Relaxed structures: ScVC2

Biaxial strain was applied to ScVC2 in the (10-10) plane. Positive strain is tensile. Indices refer to the conventional cell of the ordered crystal (R-3m). The atoms and the rest of the lattice relaxed, so that the only stress is the imposed one.

ScVC2 (R-3m), -2.4% biaxial strain in the (10-10) plane, relaxed in PBE (Quantum ESPRESSO):
{"group": "C2/m", "cell": {"a": 5.394, "b": 2.995, "c": 5.316, "beta": 109.37}, "sites": [["C", "4i", 0.24, 0, 0.723], ["Sc", "2a", 0, 0, 0], ["V", "2d", 0, 0.5, 0.5]]}

ScVC2 (R-3m), -1.2% biaxial strain in the (10-10) plane, relaxed in PBE (Quantum ESPRESSO):
{"group": "C2/m", "cell": {"a": 5.354, "b": 3.032, "c": 5.375, "beta": 109.19}, "sites": [["C", "4i", 0.2404, 0, 0.7226], ["Sc", "2a", 0, 0, 0], ["V", "2d", 0, 0.5, 0.5]]}

ScVC2 (R-3m), +1.2% biaxial strain in the (10-10) plane, relaxed in PBE (Quantum ESPRESSO):
{"group": "C2/m", "cell": {"a": 5.276, "b": 3.105, "c": 5.495, "beta": 108.85}, "sites": [["C", "4i", 0.2412, 0, 0.722], ["Sc", "2a", 0, 0, 0], ["V", "2d", 0, 0.5, 0.5]]}

ScVC2 (R-3m), +2.4% biaxial strain in the (10-10) plane, relaxed in PBE (Quantum ESPRESSO):
{"group": "C2/m", "cell": {"a": 5.238, "b": 3.142, "c": 5.554, "beta": 108.68}, "sites": [["C", "4i", 0.2418, 0, 0.7218], ["Sc", "2a", 0, 0, 0], ["V", "2d", 0, 0.5, 0.5]]}

ScVC2 (R-3m), +2.4% biaxial strain in the (10-10) plane, other dimensions held, relaxed in PBE (Quantum ESPRESSO):
{"group": "C2/m", "cell": {"a": 5.315, "b": 3.142, "c": 5.552, "beta": 108.61}, "sites": [["C", "4i", 0.2412, 0, 0.7215], ["Sc", "2a", 0, 0, 0], ["V", "2d", 0, 0.5, 0.5]]}
